Relaxed structures: Ge2SbGaTe5

Biaxial strain was applied to Ge2SbGaTe5 in the (0001) plane. Positive strain is tensile. Indices refer to the conventional cell of the ordered crystal (P3m1). The atoms and the rest of the lattice relaxed, so that the only stress is the imposed one.

Ge2SbGaTe5 (P3m1), -3% biaxial strain in the (0001) plane, relaxed in rev-vdW-DF2 (VASP):
{"group": "P3m1", "cell": {"a": 4.069, "c": 17.293}, "sites": [["Ga", "1a", 0, 0, 0.3232], ["Ge", "1b", "1/3", "2/3", 0.902], ["Ge", "1c", "2/3", "1/3", 0.1109], ["Sb", "1a", 0, 0, 0.6768], ["Te", "1a", 0, 0, 0.004], ["Te", "1b", "1/3", "2/3", 0.2084], ["Te", "1b", "1/3", "2/3", 0.5707], ["Te", "1c", "2/3", "1/3", 0.4051], ["Te", "1c", "2/3", "1/3", 0.7989]]}
